Computed properties of Th2NSbO (I-4m2)

The starting structure is a calculated one from the Alexandria database (agm003194832).

The geometry is from PBEsol (our DFT code, 420 eV cutoff) under symmetry constraints. Single-point runs followed with the hybrid HSE06 (VASP) and r2SCAN (VASP). Values from the machine-learned potential MACE-MPA-0 follow a separate relaxation.

Computing times, on virtual CPUs of a shared AMD EPYC server
Method | k-points | One run
PBEsol (our DFT code) | 6×6×6 | 20 s on 1 CPU
r2SCAN (VASP) | 6×6×6 | not given
SCAN+rVV10 (VASP) | 6×6×6 | not given
sX-LDA (VASP) | 4×4×4 | not given
HSE06 (VASP) | 4×4×4 | not given
MACE-MPA-0 | n/a | under 1 s on 1 CPU
One run is the wall time to compute the 5-atom cell from scratch, at fixed geometry with those k-points, plus any analysis of its bands, orbitals and charges, which differs between methods. Semilocal runs correct the energies, forces and stresses of sX-LDA (VASP) and HSE06 (VASP) for a coarse k-mesh, and a single run's time leaves them out.

Spin-orbit coupling is left out of the properties listed below, though the crystal holds Sb and Th. The HSE06 k-mesh is coarse, which can put its gap about 0.1 eV off.

The crystal is tetragonal (I-4m2). Its primitive cell in POSCAR format:
Th2NSbO
1.0
0 -4.014 0
-4.014 0 0
2.007 -2.007 -6.3584
N O Sb Th
1 1 1 2
Direct
0.75 0.75 0.5
0.25 0.25 0.5
0 0 0
0.3458 0.6542 0.3084
0.6542 0.3458 0.6916

At 0 K, PBEsol finds no imaginary vibration at the zone centre.

Property | Method and value
Band gap (eV) | PBEsol gives 0.40, HSE06 gives 1.01, r2SCAN gives 0.77
Formation energy (eV/atom) | PBEsol gives −2.260, MACE-MPA-0 gives −2.288
Volume per atom (Å³) | PBEsol gives 20.49, MACE-MPA-0 gives 20.93
Bulk modulus (GPa) | PBEsol gives 105, MACE-MPA-0 gives 98
Harmonic-mean electron mass (m_e) | HSE06 gives 0.436
Harmonic-mean hole mass (m_e) | PBEsol gives 0.28, HSE06 gives 0.29, r2SCAN gives 0.31
Shear modulus (GPa) | PBEsol gives 49, MACE-MPA-0 gives 53
Debye temperature from elasticity (K) | PBEsol gives 270, MACE-MPA-0 gives 281
Highest TO phonon at Γ (cm⁻¹) | PBEsol gives 489, MACE-MPA-0 gives 423

In PBEsol the gap is nearly direct; the conduction edge is mainly Th d and Th f.